Monoclinic Ni8SbP2 from first principles

This crystal was modelled from Pd8SbP2 (C2/m) by replacing Pd by Ni.

We optimised the atoms and lattice with plane-wave r2SCAN, keeping the symmetry. For comparison we relaxed it with the hybrid HSE06, PBEsol and the machine-learned potential PET-OMat-S.

Computing times, on virtual CPUs of a shared AMD EPYC server
Method | k-points | One run
r2SCAN | 6×6×8 | 1.7 min on 1 CPU
PBEsol | 6×6×8 | 72 s on 1 CPU
r2SCAN (second run) | 6×6×8 | 62 s on 1 CPU
HSE06 | 6×6×8 | 80 s on 8 CPUs
PET-OMat-S | n/a | under 1 s on 1 CPU
PBEsol+DMFT (w2dynamics) | 8×6×6 | not given
One run is the wall time to compute the 11-atom cell from scratch, at fixed geometry with those k-points, plus any analysis of its bands, orbitals and charges, which differs between methods. DMFT's k-points and times are for primitive cells, which can have fewer atoms, and one run covers its bands and all the iterations of its loop.

The properties listed below are for a state with no moment on Ni. The formation energy's elemental references include orthorhombic P. HSE06 tends to make a metal's bands too wide and its moments too large, so a GGA is often nearer to measurement. The density of states is a broadened average over interpolated bands, and can be 20% or more from the value at the Fermi level itself.

The crystal is monoclinic (C2/m). Its primitive cell in POSCAR format:
Ni8SbP2
1.0
0.9174 -4.9667 3.2198
0.9174 4.9667 3.2198
-4.0712 0 -0.0382
P Ni Sb
2 8 1
Direct
0.6807 0.3193 0.5
0.3193 0.6807 0.5
0.7502 0.2498 0
0.2498 0.7502 0
0.3938 0.3938 0.1879
0.6062 0.6062 0.8121
0.0664 0.3278 0.5895
0.9336 0.6722 0.4105
0.6722 0.9336 0.4105
0.3278 0.0664 0.5895
0 0 0

At 0 K, PBEsol finds a vibration that is very soft or unstable.

Property | Method and value
Formation energy (eV/atom) | r2SCAN gives −0.332, HSE06 gives −0.397, PBEsol gives −0.397, PET-OMat-S gives −0.343
Volume per atom (Å³) | r2SCAN gives 11.81, HSE06 gives 11.71, PBEsol gives 11.67, PET-OMat-S gives 12.09
Density of states within 0.4 eV of E_F (states/eV per atom) | r2SCAN gives 0.52, HSE06 gives 0.32, PBEsol gives 0.55

It has no band gap in r2SCAN, and the states at the Fermi level are mainly Ni d. It has none in HSE06 either. Dynamical mean-field theory (PBEsol+DMFT in w2dynamics; U = 8.5 eV and J = 0.93 eV on Ni d; a static U of 2 eV on P p and 2 eV on Sb p) describes the paramagnet at 600 K. Such results depend on U and J, and some true Mott insulators stay metals. The paramagnet is a Fermi liquid. It has a mass enhancement of 1.3 and no large unscreened d moment.